Relaxed structures: KFeF3

Shear strain was applied to KFeF3 between [001] and [110]. The strain is the decrease of the right angle between them, in hundredths of a radian. Only the atoms relaxed in the strained cells.

KFeF3 (P4/mmm), spin-polarized, relaxed in PBEsol (GPAW):
{"group": "P4/mmm", "cell": {"a": 4.071, "c": 4.138}, "sites": [["F", "1c", 0.5, 0.5, 0], ["F", "2e", 0, 0.5, 0.5], ["Fe", "1d", 0.5, 0.5, 0.5], ["K", "1a", 0, 0, 0]]}

KFeF3 (P4/mmm), +1.5% shear strain between [001] and [110], spin-polarized, relaxed in PBEsol (GPAW):
{"group": "C2/m", "cell": {"a": 5.758, "b": 5.757, "c": 4.138, "beta": 90.86}, "sites": [["F", "2b", 0, 0.5, 0], ["F", "4f", 0.25, 0.25, 0.5], ["Fe", "2d", 0, 0.5, 0.5], ["K", "2a", 0, 0, 0]]}

KFeF3 (P4/mmm), +3% shear strain between [001] and [110], spin-polarized, relaxed in PBEsol (GPAW):
{"group": "C2/m", "cell": {"a": 5.758, "b": 5.757, "c": 4.138, "beta": 91.72}, "sites": [["F", "2b", 0, 0.5, 0], ["F", "4f", 0.25, 0.25, 0.5], ["Fe", "2d", 0, 0.5, 0.5], ["K", "2a", 0, 0, 0]]}

KFeF3 (P4/mmm), +4.5% shear strain between [001] and [110], spin-polarized, relaxed in PBEsol (GPAW):
{"group": "C2/m", "cell": {"a": 5.759, "b": 5.757, "c": 4.139, "beta": 92.58}, "sites": [["F", "2b", 0, 0.5, 0], ["F", "4f", 0.25, 0.25, 0.5], ["Fe", "2d", 0, 0.5, 0.5], ["K", "2a", 0, 0, 0]]}
